Li2AgAuSb4 (P1)

Li2AgAuSb4 was modelled from LiAuP2 (Cc) by making a 1 + 1 superlattice of Au and Ag (001) planes (on the ordered crystal's own axes), then replacing P by Sb.

Method
The geometry is from PBEsol (VASP, 520 eV cutoff). Values from the machine-learned potential PET-MAD-S 1.6 and r2SCAN (GPAW) follow a separate relaxation.

Computing times, on virtual CPUs of a shared Intel Xeon server
Method | k-points | One run
PBEsol (VASP) | 8×7×7 | not given
r2SCAN (GPAW) | 8×7×7 | 12 min on 8 CPUs
HSE06 (VASP) | 4×4×4 | not given
PET-MAD-S 1.6 | n/a | under 1 s on 1 CPU
One run is the wall time to compute the 8-atom cell from scratch, at fixed geometry with those k-points, plus any analysis of its bands, orbitals and charges, which differs between methods.

An atom moved by 1.5 Å as the cell relaxed, so its bonds may not be those that it was built with. The cell's proportions changed by 43% as it relaxed. The density of states is a broadened average over interpolated bands, and can be 20% or more from the value at the Fermi level itself.

Structure
{"space_group": "P1 (No. 1)", "abc_angstrom": [5.767, 6.101, 6.157], "angles": [104.75, 115.74, 95.2], "sites": [["Li", "1a", 0.3243, 0.2626, 0.2619], ["Li", "1a", 0.8991, 0.3305, 0.7426], ["Sb", "1a", 0.3636, 0.1226, 0.7246], ["Sb", "1a", 0.6429, 0.7857, 0.27], ["Sb", "1a", 0.5335, 0.693, 0.7446], ["Sb", "1a", 0.8239, 0.3507, 0.2351], ["Ag", "1a", 0.1306, 0.7235, 0.2078], ["Au", "1a", 0.9996, 0.9107, 0.8133]]}

Stability
At 0 K, PET-MAD-S 1.6 finds no imaginary vibration in a supercell of 64 atoms.

Properties
Formation energy (eV/atom): PBEsol gives −0.154, PET-MAD-S 1.6 gives −0.164
Volume per atom (Å³): PBEsol gives 22.95, PET-MAD-S 1.6 gives 25.10, r2SCAN gives 25.67
Bulk modulus (GPa): PET-MAD-S 1.6 gives 18
Density of states at E_F (states/eV per atom): PBEsol gives 0.21, r2SCAN gives 0.06

It has no band gap in PBEsol. VdW-DF2 in the program VASP has no result, as it relaxes the crystal to another structure. r2SCAN in the program VASP has no result, as its relaxation didn't settle in 14 steps.